Relaxed structures: CaSi3

In CaSi3, one Si atom in 48 (site 2 of 2) was replaced by Al, As or Bi. All runs used one cell of 64 atoms, in which the atoms and the lattice relaxed.

Bi substituting for Si (site 2 of 2) in CaSi3 (I4/mmm), 1 in 48, relaxed in r2SCAN+D3(BJ)-ATM:
64
Lattice="7.216 7.216 0.023 -7.2305 7.2305 0 -7.2053 0.0252 11.308" pbc="T T T"
Si -0.009 2.412 0.008
Si -4.818 7.221 0.008
Si -2.279 2.256 1.179
Si -2.29 4.941 1.16
Si -4.974 4.952 1.179
Si 2.249 4.961 1.203
Si -4.97 9.491 1.18
Si -2.27 9.479 1.203
Si 2.243 9.474 1.19
Si -2.294 12.167 1.193
Ca -7.327 7.134 1.892
Ca 0.004 7.234 1.993
Ca -0.067 3.735 2.801
Ca -3.495 7.163 2.801
Ca 3.581 7.222 2.837
Ca -0.008 10.812 2.837
Ca -3.617 3.614 3.657
Ca -3.563 10.898 3.679
Bi -5.877 8.584 4.238
Si -1.532 1.436 4.464
Si -5.795 5.699 4.464
Si -8.594 5.867 4.461
Si -1.336 5.894 4.517
Si 1.363 5.914 4.508
Si -1.316 8.593 4.508
Si 1.357 8.588 4.504
Si -3.646 1.204 5.689
Si -6.026 3.585 5.689
Si -1.182 3.645 5.681
Si -3.586 6.048 5.681
Si -1.192 10.845 5.693
Si -3.616 13.269 5.693
Si -3.48 8.433 5.76
Si -6.028 10.981 5.76
Si -8.554 5.907 6.825
Si -5.839 5.876 6.839
Si -8.585 8.622 6.839
Si -1.349 5.882 6.889
Si 1.366 5.912 6.901
Si -1.319 8.596 6.901
Si 1.356 8.586 6.889
Si -5.771 8.69 6.944
Ca -3.6 3.631 7.68
Ca -3.584 10.877 7.693
Ca -7.213 3.638 8.493
Ca -10.823 7.247 8.493
Ca -3.596 7.22 8.506
Ca -7.241 10.865 8.506
Ca -7.215 7.246 9.307
Ca 0.007 7.238 9.353
Si -4.974 2.256 10.114
Si -9.452 5.009 10.11
Si -4.977 4.984 10.139
Si -2.241 4.99 10.137
Si -9.477 9.484 10.139
Si -4.977 9.484 10.115
Si -2.24 9.475 10.137
Si -4.986 12.221 10.137
Si -7.219 4.828 11.294
Si -9.633 7.242 11.294
Si -4.81 7.237 11.308
Si -2.43 7.235 11.304
Si -7.224 9.651 11.308
Si -7.226 12.031 11.304

Bi substituting for Si (site 2 of 2) in CaSi3 (I4/mmm), 1 in 48, relaxed in HSE06:
64
Lattice="7.2631 7.2631 0.0228 -7.277 7.277 0 -7.2522 0.0248 11.3755" pbc="T T T"
Si -2.325 2.305 1.191
Si -2.34 4.937 1.169
Si -4.972 4.952 1.191
Si 2.297 4.964 1.216
Si -4.963 9.591 1.189
Si -2.313 9.574 1.216
Si 2.291 9.568 1.198
Si -2.34 12.214 1.204
Ca -7.377 7.177 1.884
Ca 0.007 7.284 1.993
Ca -0.067 3.761 2.807
Ca -3.516 7.21 2.807
Ca 3.609 7.273 2.845
Ca -0.004 10.886 2.845
Ca -3.64 3.637 3.695
Ca -3.585 10.969 3.712
Bi -5.916 8.638 4.273
Si -1.543 1.455 4.511
Si -5.822 5.734 4.511
Si -8.658 5.896 4.504
Si 1.382 8.659 4.543
Si -1.366 5.911 4.557
Si 1.389 5.939 4.55
Si -1.338 8.666 4.55
Si -3.67 1.204 5.718
Si -6.073 3.607 5.718
Si -1.181 3.667 5.703
Si -3.61 6.096 5.703
Si -1.188 10.918 5.72
Si -3.636 13.366 5.72
Si -3.505 8.478 5.786
Si -6.076 11.049 5.786
Si -5.892 5.934 6.882
Si -1.343 5.934 6.926
Si -8.596 5.958 6.867
Si 1.362 5.952 6.939
Si -1.325 8.639 6.939
Si 1.35 8.627 6.923
Si -8.62 8.661 6.882
Si -5.823 8.731 6.967
Ca -3.622 3.655 7.738
Ca -3.608 10.946 7.75
Ca -7.262 3.658 8.531
Ca -10.896 7.292 8.531
Ca -3.622 7.266 8.542
Ca -7.288 10.932 8.542
Ca -7.262 7.292 9.36
Ca 0.007 7.284 9.404
Si -5.039 2.238 10.196
Si -5.042 5.048 10.224
Si -9.478 5.076 10.19
Si -2.223 5.054 10.221
Si -9.506 9.512 10.224
Si -5.039 9.515 10.195
Si -2.222 9.504 10.222
Si -5.05 12.332 10.222
Si -7.268 4.846 11.342
Si -9.708 7.286 11.342
Si -2.457 7.281 11.349
Si -7.273 12.097 11.349
Si -7.261 2.464 11.363
Si -12.09 7.293 11.363
Si -4.829 7.284 11.355
Si -7.27 9.725 11.355

Bi substituting for Si (site 2 of 2) in CaSi3 (I4/mmm), 1 in 48, relaxed in HSE12:
64
Lattice="7.267 7.267 0.0194 -7.2804 7.2804 0 -7.2586 0.0219 11.3761" pbc="T T T"
Si -2.339 2.318 1.191
Si -4.962 4.941 1.191
Si -2.353 4.928 1.171
Si 2.309 4.957 1.216
Si -4.947 9.614 1.185
Si -2.323 9.59 1.216
Si 2.303 9.584 1.194
Si -2.35 12.211 1.203
Ca -7.381 7.179 1.883
Ca 0.009 7.289 1.992
Ca -0.066 3.763 2.798
Ca -3.518 7.214 2.798
Ca 3.613 7.278 2.835
Ca -0.002 10.894 2.835
Ca -3.643 3.637 3.69
Ca -3.588 10.973 3.702
Bi -5.913 8.648 4.275
Si -1.549 1.472 4.523
Si -5.809 5.731 4.523
Si -8.684 5.877 4.517
Si 1.395 8.675 4.547
Si -1.394 5.886 4.563
Si 1.411 5.923 4.556
Si -1.358 8.691 4.556
Si -3.675 1.2 5.713
Si -6.081 3.605 5.713
Si -1.18 3.665 5.693
Si -3.615 6.101 5.693
Si -1.185 10.922 5.708
Si -3.639 13.376 5.708
Si -3.507 8.476 5.779
Si -6.084 11.054 5.779
Si -5.904 5.942 6.883
Si -1.337 5.943 6.925
Si -8.594 5.967 6.87
Si 1.35 5.955 6.936
Si -1.326 8.63 6.936
Si 1.345 8.625 6.917
Si -8.619 8.656 6.883
Si -5.835 8.726 6.958
Ca -3.625 3.655 7.746
Ca -3.612 10.949 7.757
Ca -7.268 3.657 8.526
Ca -10.904 7.293 8.526
Ca -3.626 7.266 8.534
Ca -7.294 10.934 8.534
Ca -7.27 7.291 9.361
Ca 0.004 7.284 9.404
Si -5.061 2.219 10.207
Si -9.472 5.089 10.203
Si -5.061 5.066 10.233
Si -2.213 5.068 10.231
Si -9.495 9.5 10.233
Si -5.064 9.497 10.203
Si -2.205 9.493 10.231
Si -5.068 12.356 10.231
Si -7.273 4.842 11.335
Si -9.719 7.288 11.335
Si -4.826 7.285 11.345
Si -2.463 7.283 11.339
Si -7.276 9.735 11.345
Si -7.278 12.098 11.339
Si -7.267 2.468 11.356
Si -12.093 7.294 11.356
